Relaxed structures: YRh3B

Biaxial strain was applied to YRh3B in the (110) plane. Positive strain is tensile. The atoms and the rest of the lattice relaxed, so that the only stress is the imposed one.

YRh3B (Pm-3m), relaxed in r2SCAN (VASP):
{"group": "Pm-3m", "cell": {"a": 4.179}, "sites": [["B", "1b", 0.5, 0.5, 0.5], ["Rh", "3c", 0, 0.5, 0.5], ["Y", "1a", 0, 0, 0]]}

YRh3B (Pm-3m), relaxed in PBE (CP2K):
{"group": "Pm-3m", "cell": {"a": 4.211}, "sites": [["B", "1b", 0.5, 0.5, 0.5], ["Rh", "3c", 0, 0.5, 0.5], ["Y", "1a", 0, 0, 0]]}

YRh3B (Pm-3m), +1.5% biaxial strain in the (110) plane, relaxed in r2SCAN (VASP):
{"group": "Cmmm", "cell": {"a": 5.836, "b": 5.998, "c": 4.241}, "sites": [["B", "2c", 0, 0.5, 0.5], ["Rh", "2b", 0, 0.5, 0], ["Rh", "4f", 0.25, 0.25, 0.5], ["Y", "2a", 0, 0, 0]]}

YRh3B (Pm-3m), +1.5% biaxial strain in the (110) plane, relaxed in PBEsol (VASP):
{"group": "Cmmm", "cell": {"a": 5.796, "b": 5.956, "c": 4.212}, "sites": [["B", "2c", 0, 0.5, 0.5], ["Rh", "2b", 0, 0.5, 0], ["Rh", "4f", 0.25, 0.25, 0.5], ["Y", "2a", 0, 0, 0]]}

YRh3B (Pm-3m), +1.5% biaxial strain in the (110) plane, relaxed in PBE (CP2K):
{"group": "Cmmm", "cell": {"a": 5.882, "b": 6.045, "c": 4.274}, "sites": [["B", "2c", 0, 0.5, 0.5], ["Rh", "2b", 0, 0.5, 0], ["Rh", "4f", 0.25, 0.25, 0.5], ["Y", "2a", 0, 0, 0]]}

YRh3B (Pm-3m), +3% biaxial strain in the (110) plane, relaxed in r2SCAN (VASP):
{"group": "Cmmm", "cell": {"a": 5.771, "b": 6.087, "c": 4.304}, "sites": [["B", "2c", 0, 0.5, 0.5], ["Rh", "2b", 0, 0.5, 0], ["Rh", "4f", 0.25, 0.25, 0.5], ["Y", "2a", 0, 0, 0]]}

YRh3B (Pm-3m), +3% biaxial strain in the (110) plane, relaxed in PBEsol (VASP):
{"group": "Cmmm", "cell": {"a": 5.733, "b": 6.044, "c": 4.274}, "sites": [["B", "2c", 0, 0.5, 0.5], ["Rh", "2b", 0, 0.5, 0], ["Rh", "4f", 0.25, 0.25, 0.5], ["Y", "2a", 0, 0, 0]]}

YRh3B (Pm-3m), +3% biaxial strain in the (110) plane, relaxed in PBE (CP2K):
{"group": "Cmmm", "cell": {"a": 5.817, "b": 6.134, "c": 4.337}, "sites": [["B", "2c", 0, 0.5, 0.5], ["Rh", "2b", 0, 0.5, 0], ["Rh", "4f", 0.25, 0.25, 0.5], ["Y", "2a", 0, 0, 0]]}

YRh3B (Pm-3m), +4.5% biaxial strain in the (110) plane, relaxed in r2SCAN (VASP):
{"group": "Cmmm", "cell": {"a": 5.713, "b": 6.175, "c": 4.367}, "sites": [["B", "2c", 0, 0.5, 0.5], ["Rh", "2b", 0, 0.5, 0], ["Rh", "4f", 0.25, 0.25, 0.5], ["Y", "2a", 0, 0, 0]]}

YRh3B (Pm-3m), +4.5% biaxial strain in the (110) plane, relaxed in PBEsol (VASP):
{"group": "Cmmm", "cell": {"a": 5.676, "b": 6.132, "c": 4.336}, "sites": [["B", "2c", 0, 0.5, 0.5], ["Rh", "2b", 0, 0.5, 0], ["Rh", "4f", 0.25, 0.25, 0.5], ["Y", "2a", 0, 0, 0]]}

YRh3B (Pm-3m), +4.5% biaxial strain in the (110) plane, relaxed in PBE (CP2K):
{"group": "Cmmm", "cell": {"a": 5.759, "b": 6.223, "c": 4.401}, "sites": [["B", "2c", 0, 0.5, 0.5], ["Rh", "2b", 0, 0.5, 0], ["Rh", "4f", 0.25, 0.25, 0.5], ["Y", "2a", 0, 0, 0]]}

YRh3B (Pm-3m), +4.5% biaxial strain in the (110) plane, other dimensions held, relaxed in r2SCAN (VASP):
{"group": "Cmmm", "cell": {"a": 5.909, "b": 6.175, "c": 4.367}, "sites": [["B", "2c", 0, 0.5, 0.5], ["Rh", "2b", 0, 0.5, 0], ["Rh", "4f", 0.25, 0.25, 0.5], ["Y", "2a", 0, 0, 0]]}

YRh3B (Pm-3m), +4.5% biaxial strain in the (110) plane, other dimensions held, relaxed in PBEsol (VASP):
{"group": "Cmmm", "cell": {"a": 5.868, "b": 6.132, "c": 4.336}, "sites": [["B", "2c", 0, 0.5, 0.5], ["Rh", "2b", 0, 0.5, 0], ["Rh", "4f", 0.25, 0.25, 0.5], ["Y", "2a", 0, 0, 0]]}

YRh3B (Pm-3m), +4.5% biaxial strain in the (110) plane, other dimensions held, relaxed in PBE (CP2K):
{"group": "Cmmm", "cell": {"a": 5.955, "b": 6.223, "c": 4.401}, "sites": [["B", "2c", 0, 0.5, 0.5], ["Rh", "2b", 0, 0.5, 0], ["Rh", "4f", 0.25, 0.25, 0.5], ["Y", "2a", 0, 0, 0]]}
